Relaxed structures: Mg6VZnO8

The amount of Cl in Mg6VZnO8 was varied, by putting it in place of one O atom (next to 2 Mg, 2 V and 2 Zn) in cells of 32 and 16 atoms. In each cell the atoms and the lattice relaxed.

Mg6VZnO8 (P4/mmm), spin-polarized, relaxed in r2SCAN:
{"group": "P4/mmm", "cell": {"a": 4.238, "c": 8.446}, "sites": [["Mg", "1a", 0, 0, 0], ["Mg", "1c", 0.5, 0.5, 0], ["Mg", "4i", 0, 0.5, 0.2496], ["O", "2e", 0, 0.5, 0.5], ["O", "2f", 0, 0.5, 0], ["O", "2g", 0, 0, 0.2475], ["O", "2h", 0.5, 0.5, 0.2457], ["V", "1d", 0.5, 0.5, 0.5], ["Zn", "1b", 0, 0, 0.5]]}

Mg6VZnO8 (P4/mmm), spin-polarized, relaxed in PBEsol:
{"group": "P4/mmm", "cell": {"a": 4.237, "c": 8.457}, "sites": [["Mg", "1a", 0, 0, 0], ["Mg", "1c", 0.5, 0.5, 0], ["Mg", "4i", 0, 0.5, 0.2504], ["O", "2e", 0, 0.5, 0.5], ["O", "2f", 0, 0.5, 0], ["O", "2g", 0, 0, 0.2475], ["O", "2h", 0.5, 0.5, 0.2478], ["V", "1d", 0.5, 0.5, 0.5], ["Zn", "1b", 0, 0, 0.5]]}

Cl substituting for O (next to 2 Mg, 2 V and 2 Zn) in Mg6VZnO8 (P4/mmm), 6.25% Cl, spin-polarized, relaxed in r2SCAN:
{"group": "Fmmm", "cell": {"a": 8.618, "b": 8.647, "c": 17.351}, "sites": [["Cl", "4b", 0, 0, 0.5], ["Mg", "8c", 0, 0.25, 0.25], ["Mg", "8d", 0.25, 0, 0.25], ["Mg", "8i", 0, 0, 0.1297], ["Mg", "8i", 0, 0, 0.3622], ["Mg", "16j", 0.25, 0.25, 0.1257], ["O", "4a", 0, 0, 0], ["O", "8e", 0.25, 0.25, 0], ["O", "8f", 0.25, 0.25, 0.25], ["O", "8i", 0, 0, 0.2482], ["O", "16m", 0, 0.2489, 0.1277], ["O", "16n", 0.2486, 0, 0.3686], ["V", "8h", 0, 0.2356, 0], ["Zn", "8g", 0.2295, 0, 0]]}

Cl substituting for O (next to 2 Mg, 2 V and 2 Zn) in Mg6VZnO8 (P4/mmm), 6.25% Cl, spin-polarized, relaxed in PBEsol:
{"group": "Fmmm", "cell": {"a": 8.611, "b": 8.64, "c": 17.313}, "sites": [["Cl", "4b", 0, 0, 0.5], ["Mg", "8c", 0, 0.25, 0.25], ["Mg", "8d", 0.25, 0, 0.25], ["Mg", "8i", 0, 0, 0.1286], ["Mg", "8i", 0, 0, 0.3627], ["Mg", "16j", 0.25, 0.25, 0.1248], ["O", "4a", 0, 0, 0], ["O", "8e", 0.25, 0.25, 0], ["O", "8f", 0.25, 0.25, 0.25], ["O", "8i", 0, 0, 0.248], ["O", "16m", 0, 0.249, 0.1269], ["O", "16n", 0.2485, 0, 0.3695], ["V", "8h", 0, 0.2366, 0], ["Zn", "8g", 0.2296, 0, 0]]}

Cl substituting for O (next to 2 Mg, 2 V and 2 Zn) in Mg6VZnO8 (P4/mmm), 6.25% Cl, spin-polarized, relaxed in HSE06:
{"group": "Fmmm", "cell": {"a": 8.61, "b": 8.645, "c": 17.44}, "sites": [["Cl", "4b", 0, 0, 0.5], ["Mg", "8c", 0, 0.25, 0.25], ["Mg", "8d", 0.25, 0, 0.25], ["Mg", "8i", 0, 0, 0.1308], ["Mg", "8i", 0, 0, 0.3617], ["Mg", "16j", 0.25, 0.25, 0.1261], ["O", "4a", 0, 0, 0], ["O", "8e", 0.25, 0.25, 0], ["O", "8f", 0.25, 0.25, 0.25], ["O", "8i", 0, 0, 0.2483], ["O", "16m", 0, 0.2485, 0.3671], ["O", "16n", 0.2487, 0, 0.1268], ["V", "8g", 0.2335, 0, 0], ["Zn", "8h", 0, 0.2297, 0]]}
